FeBiP (P21/c)

The starting structure is that of RhSbAs (P21/c), with Rh replaced by Fe, As replaced by P, and Sb replaced by Bi.

VASP relaxed the atoms and the lattice in PBE, with PBE PAW potentials (P, Fe_pv, Bi), a 520 eV cutoff, Gaussian smearing of 0.1 eV and 5×5×5 k-points along the computed cell's own vectors. The spins are collinear and spin–orbit coupling is left out, so no moment has an orbital part. An atom's moment is the part within a sphere round it, so the atoms' moments needn't add up to the cell's.

Computing times, on virtual CPUs of a shared Intel Xeon server
Method | k-points | Work | Runs | Total CPU time
PBE (VASP) | 5×5×5 | 1 cell of 12 atoms, relaxed | 6 | 3.4 h
A total includes any relaxation, mostly from another method's geometry, and further runs for band edges, spin states, other properties or references, whose cells and meshes can differ.

The PBE formation energy is against the pure elements, each relaxed by the same method, and has no fitted corrections. In a test on known compounds, such values lay typically 0.05 eV per atom from measured enthalpies, and over 0.18 in one case of ten. It doesn't show whether the crystal is stable against other compounds.

Property | Method and value
Net spin moment of the 12-atom cell | PBE gives 0.00 μB
Formation energy | PBE gives −0.124 eV/atom
Volume | PBE gives 18.22 Å³ per atom

In PBE the state given has no atom with a moment of 0.1 μB or more, and no gap or one of under 0.1 eV. Its spins started with sizes of 3 μB on Fe. The crystal was first relaxed from a start with parallel spins, and two other patterns of signs were then tried at that geometry. Both ended with much the same moments as the first. An order that wasn't tried may lie lower. The relaxation kept the symmetry of the atoms and their starting spins. Any distortions of under 0.02 Å were then averaged out.

The crystal is monoclinic (P21/c). Its 12-atom cell in JSON:
{"lattice_angstrom": [[6.2297, 0.0, 0.1159], [0.0, 6.092, 0.0], [-2.5248, 0.0, 5.7148]], "species": ["P", "P", "P", "P", "Fe", "Fe", "Fe", "Fe", "Bi", "Bi", "Bi", "Bi"], "fractional": [[0.371, 0.6641, 0.1446], [0.629, 0.1641, 0.3554], [0.629, 0.3359, 0.8554], [0.371, 0.8359, 0.6446], [0.3182, 0.9671, 0.3034], [0.6818, 0.4671, 0.1966], [0.6818, 0.0329, 0.6966], [0.3182, 0.5329, 0.8034], [0.1483, 0.376, 0.3585], [0.8517, 0.876, 0.1415], [0.8517, 0.624, 0.6415], [0.1483, 0.124, 0.8585]]}

Spin moments in μB, in the same order of atoms:
PBE: 0.00 0.00 0.00 0.00 0.00 0.00 0.00 0.00 0.00 0.00 0.00 0.00